Crystal record: TaRuRhGa (I-4m2)

The starting structure is a calculated one from the Alexandria database (agm005182176).

Our DFT code relaxed the cell in r2SCAN, with our DFT code's soft PAW datasets, plane waves to 500 eV, Gaussian smearing of 0.1 eV. That geometry also served for the hybrid HSE06 (our DFT code). A copy was also relaxed with PBEsol (our DFT code) and the machine-learned potential PET-OMAD-S.

Computing times, on virtual CPUs of a shared AMD EPYC server
Method | k-points | One run
r2SCAN (our DFT code) | 13×13×13 | 67 s on 1 CPU
r2SCAN (VASP) | 13×13×13 | not given
PBEsol (our DFT code) | 13×13×13 | 43 s on 1 CPU
TM (VASP) | 13×13×13 | not given
r2SCAN+SOC (our DFT code) | 13×13×13 | 1.7 min on 2 CPUs
HSE06 (our DFT code) | 12×12×12 | 94 s on 12 CPUs
HISS (our DFT code) | 12×12×12 | 89 s on 12 CPUs
PET-OMAD-S | n/a | under 1 s on 1 CPU
One run is the wall time to compute the 4-atom cell from scratch, at fixed geometry with those k-points, plus any analysis of its bands, orbitals and charges, which differs between methods.

HSE06 tends to make a metal's bands too wide and its moments too large, so a GGA is often nearer to measurement. The density of states is a broadened average over interpolated bands, and can be 20% or more from the value at the Fermi level itself.

Property | Method and value
Formation energy (eV/atom) | r2SCAN gives −0.631, PBEsol gives −0.571, PET-OMAD-S gives −0.558
Volume per atom (Å³) | r2SCAN gives 14.67, PBEsol gives 14.49, PET-OMAD-S gives 14.46
Bulk modulus (GPa) | PBEsol gives 252, PET-OMAD-S gives 231
Density of states at E_F (states/eV per atom) | r2SCAN gives 0.27, HSE06 gives 0.22, PBEsol gives 0.28
Shear modulus (GPa) | PBEsol gives 101, PET-OMAD-S gives 91
Debye temperature from elasticity (K) | PBEsol gives 381, PET-OMAD-S gives 361

It has no band gap in r2SCAN, and the states at the Fermi level are mainly Ru d, Ta d and Rh d. It has none in HSE06 or HISS either.

At 0 K, PBEsol finds no imaginary vibration at the zone centre.

data_TaRuRhGa
_symmetry_space_group_name_H-M 'I-4m2'
_symmetry_Int_Tables_number 119
_cell_length_a 4.151
_cell_length_b 4.151
_cell_length_c 6.812
_cell_angle_alpha 90
_cell_angle_beta 90
_cell_angle_gamma 90
loop_
_atom_site_label
_atom_site_fract_x
_atom_site_fract_y
_atom_site_fract_z
Ga1 0 0 0.5
Ru1 0 0.5 0.25
Rh1 0.5 0 0.25
Ta1 0 0 0